Computed properties of Mn3Co5Ni2 (P3m1)

This crystal was built from Fe3Co5Pd2 (P3m1; itself made from Co by substitution) by replacing Fe by Mn, then replacing Pd by Ni.

The geometry is from PBEsol (VASP, 500 eV cutoff) under symmetry constraints. Values from the machine-learned potential PET-OMat-S follow a separate relaxation.

Computing times, on virtual CPUs of a shared Intel Xeon server
Method | k-points | One run
PBEsol (VASP) | 13×13×2 | not given
r2SCAN (Quantum ESPRESSO) | 13×13×2 | 36 min on 16 CPUs
OFR2 (VASP) | 13×13×2 | not given
PET-OMat-S | n/a | under 1 s on 1 CPU
One run is the wall time to compute the 10-atom cell from scratch, at fixed geometry with those k-points, plus any analysis of its bands, orbitals and charges, which differs between methods.

In a related crystal, the formation energy and spin moment per atom still moved on a denser k-mesh. The formation energy's elemental references include antiferromagnetic fcc Mn. The spins were started parallel, and another order may lie lower.

data_Mn3Co5Ni2
_symmetry_space_group_name_H-M 'P3m1'
_symmetry_Int_Tables_number 156
_cell_length_a 2.443
_cell_length_b 2.443
_cell_length_c 19.684
_cell_angle_alpha 90
_cell_angle_beta 90
_cell_angle_gamma 120
loop_
_atom_site_label
_atom_site_fract_x
_atom_site_fract_y
_atom_site_fract_z
Mn1 0.6667 0.3333 0.3493
Mn2 0.6667 0.3333 0.5463
Mn3 0.6667 0.3333 0.9536
Co1 0.3333 0.6667 0.0502
Co2 0.6667 0.3333 0.151
Co3 0.3333 0.6667 0.2514
Co4 0.3333 0.6667 0.4485
Co5 0.6667 0.3333 0.7499
Ni1 0.3333 0.6667 0.6477
Ni2 0.3333 0.6667 0.8521

Formation energy (eV/atom): PBEsol gives 0.012, PET-OMat-S gives 0.033
Spin moment per atom (μB): PBEsol gives 0.51
Volume per atom (Å³): PBEsol gives 10.18, PET-OMat-S gives 10.66
Bulk modulus (GPa): PET-OMat-S gives 126

It has no band gap in PBEsol, and the states at the Fermi level are mainly Co d and Mn d. r2SCAN in the program Quantum ESPRESSO disagrees on the spin moment per atom, giving 2.00 μB. MS-B86bl in the program VASP has no result, as it failed a test of convergence. RPA@PBEsol in the program VASP has no result, as its energy scatters too much between k-meshes.

At 0 K, PET-OMat-S finds no imaginary vibration at the zone centre.